Orthorhombic KNiSnO4 from first principles

The starting structure is that of KPbVO4 (Pnma), with V replaced by Ni, and Pb replaced by Sn.

Method
VASP relaxed the atoms and the lattice in PBE+U, with PBE PAW potentials (O, K_sv, Ni_pv, Sn_d), a 520 eV cutoff, Gaussian smearing of 0.05 eV, U = 6.2 eV on Ni d and 3×4×3 k-points along the computed cell's own vectors. r2SCAN was run once at that geometry, with no U, from the same starting spins. The spins are collinear and spin–orbit coupling is left out, so no moment has an orbital part. An atom's moment is the part within a sphere round it, so the atoms' moments needn't add up to the cell's. In a test, such moments on V to Ni lay typically 0.2 to 0.4 μB from measured ordered moments. In a test, a search of spin orders like the one below ended with antiparallel spins for three in four known antiferromagnets, and with parallel ones for seven in eight ferromagnets.

Computing times, on virtual CPUs of a shared server
Method | k-points | Work | Runs | Total CPU time
PBE+U (VASP) | 3×4×3 | 1 cell of 28 atoms, relaxed | 26 | 25 h
r2SCAN (VASP) | 3×4×3 | 1 cell of 28 atoms, fixed geometry | 1 | 94 min
A total includes any relaxation, mostly from another method's geometry, and further runs for band edges, spin states, other properties or references, whose cells and meshes can differ.

A machine-learned potential finds that the relaxed structure, once disturbed, distorts and gains about 13 meV per atom or more. The atoms moved far, or the cell changed much in shape, as it relaxed. So its bonds may not be those of the starting structure. The PBE+U formation energy is against the pure elements, each relaxed by the same method but with no U on Ni. It includes the fitted corrections of Wang et al. (2021) that the Materials Project uses: −0.687 eV for each O and −2.541 eV for each Ni. In a test on known compounds, such values lay typically 0.05 eV per atom from measured enthalpies, and over 0.18 in one case of ten. It doesn't show whether the crystal is stable against other compounds.

Structure
The crystal is orthorhombic (Pnma). Its 28-atom cell in JSON:
{"lattice_angstrom": [[7.5778, 0.0, 0.0], [0.0, 6.3049, 0.0], [0.0, 0.0, 9.3817]], "species": ["O", "O", "O", "O", "O", "O", "O", "O", "O", "O", "O", "O", "O", "O", "O", "O", "K", "K", "K", "K", "Ni", "Ni", "Ni", "Ni", "Sn", "Sn", "Sn", "Sn"], "fractional": [[0.0436, 0.25, 0.5515], [0.9564, 0.75, 0.4485], [0.5436, 0.25, 0.9485], [0.4564, 0.75, 0.0515], [0.6428, 0.75, 0.3428], [0.3572, 0.25, 0.6572], [0.1428, 0.75, 0.1572], [0.8572, 0.25, 0.8428], [0.6675, 0.5202, 0.6378], [0.3325, 0.0202, 0.3622], [0.1675, 0.9798, 0.8622], [0.8325, 0.4798, 0.1378], [0.3325, 0.4798, 0.3622], [0.6675, 0.9798, 0.6378], [0.8325, 0.0202, 0.1378], [0.1675, 0.5202, 0.8622], [0.7291, 0.25, 0.3883], [0.2709, 0.75, 0.6117], [0.2291, 0.25, 0.1117], [0.7709, 0.75, 0.8883], [0.7371, 0.75, 0.5354], [0.2629, 0.25, 0.4646], [0.2371, 0.75, 0.9646], [0.7629, 0.25, 0.0354], [0.8917, 0.75, 0.2386], [0.1083, 0.25, 0.7614], [0.3917, 0.75, 0.2614], [0.6083, 0.25, 0.7386]]}

Spin moments in μB, in the same order of atoms:
PBE+U: −0.23 0.23 −0.23 0.23 0.06 −0.05 0.06 −0.05 0.16 −0.16 0.16 −0.16 −0.16 0.16 −0.16 0.16 0.00 0.00 0.00 0.00 2.05 −2.05 2.05 −2.05 −0.04 0.04 −0.04 0.04
r2SCAN: −0.26 0.26 −0.26 0.26 0.07 −0.07 0.07 −0.07 0.20 −0.20 0.20 −0.20 −0.20 0.20 −0.20 0.20 0.00 0.00 0.00 0.00 1.91 −1.91 1.91 −1.91 −0.04 0.04 −0.04 0.04

Results
Property | Method and value
Net spin moment of the 28-atom cell | PBE+U gives 0.00 μB, r2SCAN gives 0.00 μB
Formation energy | PBE+U gives −1.480 eV/atom
Volume | PBE+U gives 16.01 Å³ per atom

In PBE+U the state given has antiparallel spins that cancel, and a gap at the computed k-points. Its spins started with sizes of 1 μB on Ni. The crystal was first relaxed from a start with parallel spins, and two other patterns of signs were then tried at that geometry. The lower lay 14 meV per atom of Ni below the first state, so it was relaxed in its turn and is the one given. The first had parallel spins, with a net moment of 12.00 μB for this cell. An order that wasn't tried may lie lower. The relaxation kept the symmetry of the atoms and their starting spins. Any distortions of under 0.02 Å were then averaged out.